Relaxed structures: SrAgAs

A uniaxial stress strained SrAgAs along [1-100]. Positive strain is tensile. The atoms and the rest of the lattice relaxed, so that the only stress is the imposed one.

SrAgAs (P63/mmc), -2.4% uniaxial strain along [1-100], relaxed in LDA (GPAW):
{"group": "Cmcm", "cell": {"a": 4.476, "b": 7.504, "c": 8.23}, "sites": [["Ag", "4c", 0, 0.3321, 0.25], ["As", "4c", 0, 0.3309, 0.75], ["Sr", "4a", 0, 0, 0]]}

SrAgAs (P63/mmc), -1.2% uniaxial strain along [1-100], relaxed in LDA (GPAW):
{"group": "Cmcm", "cell": {"a": 4.458, "b": 7.597, "c": 8.197}, "sites": [["Ag", "4c", 0, 0.3327, 0.25], ["As", "4c", 0, 0.3321, 0.75], ["Sr", "4a", 0, 0, 0]]}

SrAgAs (P63/mmc), +1.2% uniaxial strain along [1-100], relaxed in LDA (GPAW):
{"group": "Cmcm", "cell": {"a": 4.42, "b": 7.781, "c": 8.143}, "sites": [["Ag", "4c", 0, 0.3338, 0.75], ["As", "4c", 0, 0.3347, 0.25], ["Sr", "4a", 0, 0, 0]]}

SrAgAs (P63/mmc), +2.4% uniaxial strain along [1-100], relaxed in LDA (GPAW):
{"group": "Cmcm", "cell": {"a": 4.404, "b": 7.874, "c": 8.118}, "sites": [["Ag", "4c", 0, 0.3337, 0.75], ["As", "4c", 0, 0.336, 0.25], ["Sr", "4a", 0, 0, 0]]}

SrAgAs (P63/mmc), +2.4% uniaxial strain along [1-100], relaxed in PBE+D3(BJ) (VASP):
{"group": "Cmcm", "cell": {"a": 4.487, "b": 8.02, "c": 8.144}, "sites": [["Ag", "4c", 0, 0.3332, 0.75], ["As", "4c", 0, 0.3363, 0.25], ["Sr", "4a", 0, 0, 0]]}

SrAgAs (P63/mmc), +2.4% uniaxial strain along [1-100], relaxed in r2SCAN (VASP):
{"group": "Cmcm", "cell": {"a": 4.503, "b": 8.046, "c": 8.353}, "sites": [["Ag", "4c", 0, 0.3331, 0.75], ["As", "4c", 0, 0.3366, 0.25], ["Sr", "4a", 0, 0, 0]]}

SrAgAs (P63/mmc), +2.4% uniaxial strain along [1-100], relaxed in PBE (CP2K):
{"group": "Cmcm", "cell": {"a": 4.537, "b": 8.117, "c": 8.49}, "sites": [["Ag", "4c", 0, 0.3326, 0.75], ["As", "4c", 0, 0.3373, 0.25], ["Sr", "4a", 0, 0, 0]]}

SrAgAs (P63/mmc), +2.4% uniaxial strain along [1-100], other dimensions held, relaxed in LDA (GPAW):
{"group": "Cmcm", "cell": {"a": 4.439, "b": 7.874, "c": 8.168}, "sites": [["Ag", "4c", 0, 0.3336, 0.75], ["As", "4c", 0, 0.3354, 0.25], ["Sr", "4a", 0, 0, 0]]}
